Relaxed structures: NaMgAs

Films of NaMgAs were cut with (001), (100) or (101) faces. Each has the bulk's composition, and bare surfaces. Indices refer to the conventional cell of the ordered crystal (P4/nmm). The in-plane lattice was held at the bulk's, and all atoms relaxed.

The (001) surface of NaMgAs (P4/nmm), 14.2 Å film, relaxed in PBEsol:
12
Lattice="4.3783 0 0 0 4.3783 0 0 0 25.337" pbc="T T F"
Na 0 2.189 6.617
As 2.189 0 7.527
Mg 0 0 9.114
Mg 2.189 2.189 9.114
As 0 2.189 10.662
Na 2.189 0 11.713
Na 0 2.189 13.624
As 2.189 0 14.675
Mg 0 0 16.223
Mg 2.189 2.189 16.223
As 0 2.189 17.81
Na 2.189 0 18.72

The (100) surface of NaMgAs (P4/nmm), 10.9 Å film, relaxed in PBEsol:
15
Lattice="4.3783 0 0 0 7.1196 0 0 0 21.7567" pbc="T T F"
Mg 2.189 0.295 6.53
As 0 1.538 6.51
Na 0 4.373 6.818
Mg 0 0.015 8.642
As 2.189 5.541 8.607
Na 2.189 2.566 8.79
As 0 1.476 10.878
Na 0 4.48 10.878
Mg 2.189 7.048 10.878
Na 2.189 2.566 12.967
Mg 0 0.015 13.115
As 2.189 5.541 13.15
Na 0 4.373 14.938
Mg 2.189 0.295 15.227
As 0 1.538 15.247

The (101) surface of NaMgAs (P4/nmm), 11.2 Å film, relaxed in PBEsol:
18
Lattice="8.3581 0 0 0 4.3783 0 0 0 23.9494" pbc="T T F"
As 5.974 0 6.505
Mg 7.051 2.189 7.23
Na 4.027 2.189 7.353
Mg 6.008 0 9.101
Na 0.859 0 9.151
As 7.41 2.189 9.982
As 3.558 0 10.251
Mg 4.883 2.189 10.998
Na 1.56 2.189 11.671
Na 7.13 0 12.279
Mg 3.806 0 12.952
As 5.131 2.189 13.698
As 1.279 0 13.967
Mg 2.681 2.189 14.848
Na 7.83 2.189 14.798
Na 4.662 0 16.597
Mg 1.638 0 16.719
As 2.715 2.189 17.444
